Computed properties of LaTaN2O (Ima2)

The starting structure is a calculated one from the Open Quantum Materials Database.

VASP relaxed the cell in PBEsol, with PBE PAW potentials (N, O, La, Ta_pv), a 520 eV cutoff, Gaussian smearing of 0.02 eV, at least 30 steps in each loop of a response to a field. That geometry also served for the hybrid HSE06 (VASP).

Computing times, on virtual CPUs of a shared Intel Xeon server
Method | k-points | One run
PBEsol (VASP) | 7×7×7 | 5.1 min on 1 CPU
r2SCAN (VASP) | 7×7×7 | 3.3 min on 4 CPUs
HSE06 (VASP) | 4×4×4 | 17 min on 16 CPUs
DD-r2SCANH (VASP) | 4×4×4 | 12 min on 16 CPUs
One run is the wall time to compute the 10-atom cell from scratch, at fixed geometry with those k-points, plus any analysis of its bands, orbitals and charges, which differs between methods. One run of DD-r2SCANH (VASP) leaves out the run for its permittivity.

The crystal is orthorhombic (Ima2). Its primitive cell in JSON:
{"lattice_angstrom": [[-3.9338, 2.8837, 2.8695], [3.9338, -2.8837, 2.8695], [3.9338, 2.8837, -2.8695]], "species": ["N", "N", "N", "N", "O", "O", "La", "La", "Ta", "Ta"], "fractional": [[0.9844, 0.2796, 0.798], [0.4816, 0.1863, 0.202], [0.9844, 0.6863, 0.2048], [0.4816, 0.7796, 0.7952], [0.3954, 0.2311, 0.6643], [0.5668, 0.7311, 0.3357], [0.9875, 0.2495, 0.2381], [0.0114, 0.7495, 0.7619], [0.5033, 0.5033, 0.0], [0.5033, 0.0033, 0.5]]}

At 0 K, PBEsol finds it unstable against strain.

Property | PBEsol | HSE06
Band gap (eV) | 0.92 | 1.88
Formation energy (eV/atom) | −2.087 | n/a
Volume per atom (Å³) | 13.02 | n/a
Harmonic-mean electron mass (m_e) | 0.374 | n/a

In PBEsol the gap is indirect; the valence edge is mainly N p; the conduction edge is mainly Ta d. LDA in the program GPAW has no result, as it didn't converge within the allowed steps.

The measured band gap is 2 eV (Porter et al., 2014; one of 2 reports; on samples of about this composition whose sites are disordered), while HSE06 gives 1.88 eV.